Relaxed structures: Pb3SnHg2Te6

In Pb3SnHg2Te6, every Hg atom was replaced by Zn or Cd. Each began in the structure of Pb3SnHg2Te6, and the atoms and the lattice relaxed within its symmetry.

Pb3SnHg2Te6 (P3m1), unstable to distortion according to a learned potential, relaxed in AM05 (SIESTA):
{"group": "P3m1", "cell": {"a": 4.472, "c": 21.696}, "sites": [["Hg", "1c", "2/3", "1/3", 0.0802], ["Hg", "1c", "2/3", "1/3", 0.5845], ["Pb", "1a", 0, 0, 0.244], ["Pb", "1a", 0, 0, 0.7487], ["Pb", "1b", "1/3", "2/3", 0.4208], ["Sn", "1b", "1/3", "2/3", 0.9215], ["Te", "1a", 0, 0, 0.0042], ["Te", "1a", 0, 0, 0.5105], ["Te", "1b", "1/3", "2/3", 0.154], ["Te", "1b", "1/3", "2/3", 0.6602], ["Te", "1c", "2/3", "1/3", 0.3324], ["Te", "1c", "2/3", "1/3", 0.8389]]}

Pb3SnZn2Te6 (P3m1), unstable to distortion according to a learned potential, relaxed in AM05 (SIESTA):
{"group": "P3m1", "cell": {"a": 4.368, "c": 21.675}, "sites": [["Pb", "1a", 0, 0, 0.2427], ["Pb", "1a", 0, 0, 0.7476], ["Pb", "1b", "1/3", "2/3", 0.4243], ["Sn", "1b", "1/3", "2/3", 0.9243], ["Te", "1a", 0, 0, 0.0094], ["Te", "1a", 0, 0, 0.5155], ["Te", "1b", "1/3", "2/3", 0.1462], ["Te", "1b", "1/3", "2/3", 0.6522], ["Te", "1c", "2/3", "1/3", 0.3313], ["Te", "1c", "2/3", "1/3", 0.8375], ["Zn", "1c", "2/3", "1/3", 0.0823], ["Zn", "1c", "2/3", "1/3", 0.5868]]}

Pb3SnCd2Te6 (P3m1), relaxed in AM05 (SIESTA):
{"group": "P3m1", "cell": {"a": 4.471, "c": 21.742}, "sites": [["Cd", "1c", "2/3", "1/3", 0.0807], ["Cd", "1c", "2/3", "1/3", 0.585], ["Pb", "1a", 0, 0, 0.2444], ["Pb", "1a", 0, 0, 0.7491], ["Pb", "1b", "1/3", "2/3", 0.4208], ["Sn", "1b", "1/3", "2/3", 0.921], ["Te", "1a", 0, 0, 0.0053], ["Te", "1a", 0, 0, 0.5107], ["Te", "1b", "1/3", "2/3", 0.1537], ["Te", "1b", "1/3", "2/3", 0.659], ["Te", "1c", "2/3", "1/3", 0.3324], ["Te", "1c", "2/3", "1/3", 0.8379]]}
